Relaxed structures: Cd3Zn5Se4Te4

In Cd3Zn5Se4Te4, one Se atom in 12 (site 4 of 4) was replaced by S or As. All runs used one cell of 48 atoms, in which the atoms and the lattice relaxed.

Cd3Zn5Se4Te4 (R3m), relaxed in HSE12:
{"group": "R3m", "cell": {"a": 4.287, "c": 84.795}, "sites": [["Cd", "3a", 0, 0, 0.1304], ["Cd", "3a", 0, 0, 0.3742], ["Cd", "3a", 0, 0, 0.9988], ["Se", "3a", 0, 0, 0.0298], ["Se", "3a", 0, 0, 0.1615], ["Se", "3a", 0, 0, 0.2784], ["Se", "3a", 0, 0, 0.5322], ["Te", "3a", 0, 0, 0.4075], ["Te", "3a", 0, 0, 0.6512], ["Te", "3a", 0, 0, 0.7828], ["Te", "3a", 0, 0, 0.9051], ["Zn", "3a", 0, 0, 0.2493], ["Zn", "3a", 0, 0, 0.5032], ["Zn", "3a", 0, 0, 0.62], ["Zn", "3a", 0, 0, 0.7517], ["Zn", "3a", 0, 0, 0.8739]]}

S substituting for Se (site 4 of 4) in Cd3Zn5Se4Te4 (R3m), 1 in 12, relaxed in r2SCAN:
48
Lattice="-6.4016 -3.696 -0.0001 0.0001 7.3918 -0.0001 2.1333 -1.2317 -28.1634" pbc="T T T"
Cd -0.001 2.464 -28.16
Cd -2.134 -1.232 -28.054
Cd -4.268 2.464 -28.054
Te -4.29 -2.451 -26.855
Te -2.112 1.245 -26.855
Te -0.001 4.902 -26.855
Zn -4.275 -2.46 -24.222
Zn -2.127 1.236 -24.222
Zn 0 4.92 -24.222
Se -4.263 0.002 -23.523
Se 0 -0.005 -23.523
Se -2.138 3.698 -23.523
Zn -4.266 0 -21.072
Zn 0 -0.002 -21.071
Zn -2.135 3.696 -21.071
Te -2.134 -1.232 -20.153
Te -4.268 2.464 -20.153
Te 0 2.464 -20.157
Zn -2.134 -1.232 -17.513
Zn -4.268 2.464 -17.513
Zn 0 2.464 -17.516
Se -4.268 -2.464 -16.815
Se -2.134 1.233 -16.815
Se -0.001 4.928 -16.815
Zn -4.268 -2.464 -14.359
Zn -2.134 1.234 -14.359
Zn -0.001 4.927 -14.359
Se -4.268 0 -13.667
Se 0 0 -13.666
Se -2.134 3.696 -13.661
Cd -4.268 0.001 -11.03
Cd -0.001 0 -11.03
Cd -2.135 3.696 -11.022
Te -2.135 -1.229 -9.788
Te -4.271 2.463 -9.788
Te 0.002 2.463 -9.788
Zn -2.134 -1.231 -7.162
Zn -4.269 2.464 -7.162
Zn 0 2.464 -7.162
Te -4.264 -2.466 -6.245
Te -2.134 1.237 -6.245
Te -0.004 4.925 -6.245
Cd -4.208 -2.499 -3.421
Cd -2.134 1.301 -3.421
Cd -0.06 4.893 -3.421
Se -4.268 0 -2.516
Se 0 0 -2.516
S -2.134 3.696 -2.523

S substituting for Se (site 4 of 4) in Cd3Zn5Se4Te4 (R3m), 1 in 12, relaxed in PBEsol (doubtful: it relaxed to a cell whose proportions differ from the given one's by over 8%):
48
Lattice="-6.3508 -3.6671 -0.0002 0.0004 7.3336 -0.0001 2.1158 -1.2217 -27.9373" pbc="T T T"
Cd -2.118 -1.222 -27.833
Cd -4.235 2.445 -27.833
Te -4.259 -2.43 -26.647
Te -2.093 1.237 -26.647
Te -0.001 4.861 -26.647
Zn -4.243 -2.439 -24.027
Zn -2.111 1.228 -24.027
Zn -0.001 4.882 -24.027
Se -4.23 0.004 -23.343
Se -0.001 -0.005 -23.343
Se -2.123 3.671 -23.343
Zn -4.233 0.002 -20.905
Zn -0.001 -0.001 -20.905
Zn -2.12 3.668 -20.905
Te -2.118 -1.222 -19.992
Te -4.235 2.445 -19.992
Te -0.001 2.445 -19.997
Zn -2.118 -1.222 -17.368
Zn -4.235 2.445 -17.369
Zn -0.001 2.445 -17.372
Se -4.235 -2.445 -16.68
Se -2.117 1.223 -16.68
Se -0.001 4.889 -16.68
Zn -4.233 -2.445 -14.236
Zn -2.117 1.224 -14.236
Zn -0.001 4.888 -14.236
Se -4.234 0 -13.554
Se 0 0 -13.553
Se -2.117 3.667 -13.547
Cd -4.234 -0.001 -10.944
Cd 0 -0.001 -10.944
Cd -2.117 3.666 -10.935
Te -2.117 -1.22 -9.707
Te -4.236 2.442 -9.708
Te 0.003 2.442 -9.708
Zn -2.117 -1.221 -7.1
Zn -4.235 2.444 -7.1
Zn 0.001 2.444 -7.1
Te -4.229 -2.447 -6.191
Te -2.117 1.227 -6.191
Te -0.004 4.886 -6.191
Cd -4.174 -2.479 -3.39
Cd -2.117 1.292 -3.39
Cd -0.06 4.855 -3.39
Se -4.234 0 -2.499
Se 0 0 -2.499
S -2.117 3.667 -2.51
Cd -2.117 3.667 -0.009

S substituting for Se (site 4 of 4) in Cd3Zn5Se4Te4 (R3m), 1 in 12, relaxed in HSE12:
48
Lattice="-6.4193 -3.7062 0 0 7.4124 0 2.1399 -1.2355 -28.2072" pbc="T T T"
Cd -2.139 -1.236 -28.107
Cd -4.279 2.47 -28.107
Te -4.301 -2.458 -26.928
Te -2.117 1.248 -26.928
Te 0.001 4.916 -26.928
Zn -4.287 -2.467 -24.28
Zn -2.132 1.239 -24.28
Zn 0 4.933 -24.28
Se -4.275 0.002 -23.578
Se 0 -0.005 -23.578
Se -2.144 3.709 -23.578
Zn -4.278 0 -21.115
Zn 0 -0.002 -21.115
Zn -2.141 3.707 -21.115
Te -2.139 -1.236 -20.189
Te -4.279 2.471 -20.189
Te 0 2.471 -20.193
Zn -2.14 -1.235 -17.538
Zn -4.279 2.471 -17.538
Zn 0 2.471 -17.54
Se -4.28 -2.471 -16.833
Se -2.139 1.236 -16.833
Se 0 4.941 -16.833
Zn -4.279 -2.471 -14.367
Zn -2.14 1.237 -14.367
Zn -0.001 4.941 -14.367
Se -4.28 0 -13.662
Se 0 0 -13.662
Se -2.14 3.706 -13.658
Cd -4.28 0 -11.026
Cd 0 0 -11.026
Cd -2.14 3.706 -11.019
Te -2.14 -1.233 -9.804
Te -4.282 2.47 -9.804
Te 0.002 2.47 -9.804
Zn -2.14 -1.234 -7.164
Zn -4.281 2.47 -7.164
Zn 0.001 2.47 -7.164
Te -4.275 -2.473 -6.242
Te -2.14 1.241 -6.242
Te -0.005 4.939 -6.242
Cd -4.22 -2.505 -3.417
Cd -2.14 1.304 -3.417
Cd -0.06 4.907 -3.417
Se -4.279 0 -2.527
Se 0 0 -2.527
S -2.14 3.706 -2.535
Cd -2.139 3.706 -0.005

As substituting for Se (site 4 of 4) in Cd3Zn5Se4Te4 (R3m), 1 in 12, relaxed in r2SCAN:
48
Lattice="-6.3857 -3.6869 -0.0002 0 7.3738 0.0001 2.1281 -1.2293 -28.3726" pbc="T T T"
Cd -2.128 -1.228 -28.292
Cd -4.257 2.458 -28.292
Te -4.276 -2.447 -27.004
Te -2.109 1.24 -27.004
Te 0 4.894 -27.003
Zn -4.252 -2.461 -24.372
Zn -2.135 1.226 -24.372
Zn 0 4.924 -24.372
Se -4.26 -0.001 -23.659
Se 0 0.004 -23.659
Se -2.126 3.686 -23.66
Zn -4.258 0 -21.214
Zn 0 0.001 -21.214
Zn -2.128 3.687 -21.214
Te -2.129 -1.229 -20.287
Te -4.257 2.458 -20.287
Te 0 2.458 -20.286
Zn -2.129 -1.229 -17.653
Zn -4.258 2.458 -17.653
Zn -0.001 2.458 -17.652
Se -4.258 -2.458 -16.941
Se -2.129 1.228 -16.941
Se 0 4.916 -16.941
Zn -4.26 -2.458 -14.492
Zn -2.129 1.226 -14.492
Zn 0.001 4.916 -14.491
Se -4.258 -0.001 -13.782
Se -0.001 -0.001 -13.782
Se -2.129 3.686 -13.791
Cd -2.129 3.686 -11.163
Cd -4.258 -0.001 -11.148
Cd -0.001 -0.001 -11.148
Te -2.129 -1.235 -9.881
Te -4.254 2.459 -9.881
Te -0.005 2.459 -9.881
Zn -2.129 -1.242 -7.22
Zn -4.247 2.463 -7.22
Zn -0.011 2.463 -7.219
Te -4.27 -2.451 -6.315
Te -2.129 1.214 -6.314
Te 0.012 4.922 -6.315
Cd -4.202 -2.489 -3.426
Cd -2.128 1.292 -3.426
Cd -0.054 4.884 -3.426
As -2.128 3.687 -2.551
Se -4.257 0 -2.529
Se 0.001 0 -2.529
Cd -2.128 3.688 -0.02

As substituting for Se (site 4 of 4) in Cd3Zn5Se4Te4 (R3m), 1 in 12, relaxed in PBEsol (doubtful: it relaxed to a cell whose proportions differ from the given one's by over 8%):
48
Lattice="-6.3346 -3.6577 -0.0002 0.0003 7.3149 -0.0002 2.11 -1.2183 -28.1345" pbc="T T T"
Cd -2.113 -1.218 -28.056
Cd -4.224 2.439 -28.056
Te -4.246 -2.425 -26.786
Te -2.091 1.232 -26.786
Te -0.001 4.853 -26.786
Zn -4.218 -2.441 -24.171
Zn -2.119 1.216 -24.171
Zn -0.001 4.885 -24.171
Se -4.227 -0.001 -23.471
Se -0.001 0.005 -23.471
Se -2.109 3.656 -23.472
Zn -4.224 0 -21.04
Zn -0.001 0.001 -21.039
Zn -2.112 3.658 -21.04
Te -2.112 -1.219 -20.117
Te -4.224 2.439 -20.117
Te -0.001 2.439 -20.115
Zn -2.113 -1.219 -17.5
Zn -4.224 2.439 -17.5
Zn -0.001 2.439 -17.498
Se -4.225 -2.438 -16.798
Se -2.113 1.219 -16.798
Se 0 4.878 -16.798
Zn -4.226 -2.437 -14.359
Zn -2.113 1.216 -14.359
Zn 0.001 4.878 -14.359
Se -4.224 0 -13.66
Se -0.001 0 -13.66
Se -2.112 3.657 -13.673
Cd -2.113 3.657 -11.068
Cd -4.224 0 -11.05
Cd -0.001 0 -11.05
Te -2.113 -1.226 -9.793
Te -4.218 2.441 -9.794
Te -0.007 2.441 -9.793
Zn -2.112 -1.234 -7.157
Zn -4.211 2.445 -7.158
Zn -0.013 2.445 -7.157
Te -4.237 -2.431 -6.254
Te -2.112 1.203 -6.254
Te 0.014 4.884 -6.254
Cd -4.175 -2.466 -3.402
Cd -2.112 1.274 -3.401
Cd -0.047 4.85 -3.401
Se -4.223 0 -2.512
Se 0 0 -2.512
As -2.111 3.657 -2.542
Cd -2.111 3.658 -0.025
